Crystal record: ScBiFe2O6 (R3)

The starting structure is that of ScSbNi2O6 (R3), with Ni replaced by Fe, and Sb replaced by Bi.

Method
VASP relaxed the atoms and the lattice in PBE+U, with PBE PAW potentials (O, Sc_sv, Fe_pv, Bi), a 520 eV cutoff, Gaussian smearing of 0.05 eV, U = 5.3 eV on Fe d and 5×5×5 k-points along the computed cell's own vectors. r2SCAN was run once at that geometry, with no U, from the same starting spins. The spins are collinear and spin–orbit coupling is left out, so no moment has an orbital part. An atom's moment is the part within a sphere round it, so the atoms' moments needn't add up to the cell's. In a test, such moments on V to Ni lay typically 0.2 to 0.4 μB from measured ordered moments. In a test, a search of spin orders like the one below ended with antiparallel spins for three in four known antiferromagnets, and with parallel ones for seven in eight ferromagnets.

Computing times, on virtual CPUs of a shared Intel Xeon server
Method | k-points | Work | Runs | Total CPU time
PBE+U (VASP) | 5×5×5 | 1 cell of 10 atoms, relaxed | 8 | 63 min
r2SCAN (VASP) | 5×5×5 | 1 cell of 10 atoms, fixed geometry | 1 | 12 min
A total includes any relaxation, mostly from another method's geometry, and further runs for band edges, spin states, other properties or references, whose cells and meshes can differ.

The PBE+U formation energy is against the pure elements, each relaxed by the same method but with no U on Fe. It includes the fitted corrections of Wang et al. (2021) that the Materials Project uses: −0.687 eV for each O and −2.256 eV for each Fe. In a test on known compounds, such values lay typically 0.05 eV per atom from measured enthalpies, and over 0.18 in one case of ten. It doesn't show whether the crystal is stable against other compounds.

Structure
The crystal is trigonal, R3 (No. 146, hexagonal axes), with a = 5.428 Å, c = 14.104 Å. These and the sites are of the conventional cell, and the computed one has 10 atoms.

Element | Site | Position | Spin moment in PBE+U (μB) | Spin moment in r2SCAN (μB)
O | 9b | 0.0729, 0.3119, 0.0818 | 0.03 | 0.05
O | 9b | 0.0147, 0.6384, 0.2457 | −0.03 | −0.04
Sc | 3a | 0, 0, 0.1907 | −0.01 | −0.02
Fe | 3a | 0, 0, 0.4826 | 4.22 | 4.00
Fe | 3a | 0, 0, 0.9791 | −4.23 | −4.01
Bi | 3a | 0, 0, 0.7034 | 0.01 | 0.01

Results
Property | Method and value
Net spin moment of the 10-atom cell | PBE+U gives 0.00 μB, r2SCAN gives 0.00 μB
Formation energy | PBE+U gives −2.216 eV/atom
Volume | PBE+U gives 12.00 Å³ per atom

In PBE+U the state given has antiparallel spins that cancel, and a gap at the computed k-points. Its spins started with sizes of 5 μB on Fe. The crystal was first relaxed from a start with parallel spins, and two other patterns of signs were then tried at that geometry. The lower lay 152 meV per atom of Fe below the first state, so it was relaxed in its turn and is the one given. The first had parallel spins, with a net moment of 10.00 μB for this cell. An order that wasn't tried may lie lower. The relaxation kept the symmetry of the atoms and their starting spins. Any distortions of under 0.02 Å were then averaged out.